Hf2ZrSnO8 (Cm)

This crystal was modelled from HfTiO4 (C2/m; itself made from TiO2 by substitution) by replacing Ti by Zr, then replacing 50% of the Zr by Sn in an ordered pattern.

Method
We optimised the atoms and lattice with plane-wave PBE in our DFT code, keeping the symmetry. We then ran the hybrid HSE06@PBE (GPAW) on the result. For comparison we relaxed it with the machine-learned potential SevenNet-l3i5.

Computing times, on virtual CPUs of a shared Intel Xeon (Granite Rapids) server
Method | k-points | One run
PBE (our DFT code) | 6×6×3 | 2.1 min on 1 CPU
r2SCAN (our DFT code) | 6×6×3 | 75 s on 1 CPU
HSE06@PBE (GPAW) | 4×4×2 | not given
SevenNet-l3i5 | n/a | 1 s on 1 CPU
One run is the wall time to compute the 12-atom cell from scratch, at fixed geometry with those k-points, plus any analysis of its bands, orbitals and charges, which differs between methods.

Structure
data_Hf2ZrSnO8
_symmetry_space_group_name_H-M 'Cm'
_symmetry_Int_Tables_number 8
_cell_length_a 11.47
_cell_length_b 4.012
_cell_length_c 8.02
_cell_angle_alpha 90
_cell_angle_beta 110.55
_cell_angle_gamma 90
loop_
_atom_site_label
_atom_site_fract_x
_atom_site_fract_y
_atom_site_fract_z
O1 0.9245 0 0.5864
O2 0.6778 0 0.7121
O3 0.3265 0 0.788
O4 0.0732 0 0.4125
O5 0.9223 0 0.0867
O6 0.6743 0 0.2154
O7 0.3256 0 0.287
O8 0.075 0 0.9119
Sn1 0.877 0 0.813
Zr1 0.1248 0 0.1891
Hf1 0.1257 0 0.6868
Hf2 0.8732 0 0.3113

Properties
Property | PBE | HSE06@PBE | SevenNet-l3i5
Band gap (eV) | 3.64 | 5.29 | n/a
Formation energy (eV/atom) | −2.967 | n/a | −2.994
Volume per atom (Å³) | 14.40 | n/a | 14.36
Bulk modulus (GPa) | 168 | n/a | 172
Harmonic-mean electron mass (m_e) | 0.685 | n/a | n/a
Shear modulus (GPa) | 44 | n/a | 43

In PBE the gap is indirect; the valence edge is mainly O p.

Stability
At 0 K, PBE finds no imaginary vibration at the zone centre. Its PBE energy of mixing from HfZrO4 and HfSnO4 in the C2/m structure is +3 meV/atom.